Monoclinic In2Ni3Sn2 from first principles

In2Ni3Sn2 was built from In2Cu3Sn2 (C2/m; itself made from In by substitution) by replacing Cu by Ni.

Method
Structure relaxed by PBE in the program VASP.

Computing times, on virtual CPUs of a shared server
Method | k-points | One run
PBE (VASP) | 13×13×3 | 2.6 min on 6 CPUs
One run is the wall time to compute the 7-atom cell from scratch, at fixed geometry with those k-points, plus any analysis of its bands, orbitals and charges, which differs between methods.

A machine-learned potential finds that this structure, once disturbed, distorts and gains at least 168 meV per atom. The density of states is a broadened average over interpolated bands, and can be 20% or more from the value at the Fermi level itself. The properties listed below are for a state with no moment on Ni.

Properties
Property | PBE
Formation energy (eV/atom) | 0.038
Volume per atom (Å³) | 18.70
Density of states at E_F (states/eV per atom) | 0.60

It has no band gap in PBE, and the states at the Fermi level are mainly Ni d.

Stability
The machine-learned potential PET-OMat-S relaxes the crystal into a higher symmetry, or very nearly so. In PBE it is unstable against its elements.

Structure
data_In2Ni3Sn2
_symmetry_space_group_name_H-M 'C2/m'
_symmetry_Int_Tables_number 12
_cell_length_a 5.321
_cell_length_b 3.476
_cell_length_c 14.185
_cell_angle_alpha 90
_cell_angle_beta 93.92
_cell_angle_gamma 90
loop_
_atom_site_label
_atom_site_fract_x
_atom_site_fract_y
_atom_site_fract_z
Ni1 0.1263 0 0.234
Ni2 0 0.5 0.5
In1 0.4564 0 0.1012
Sn1 0.1887 0 0.6345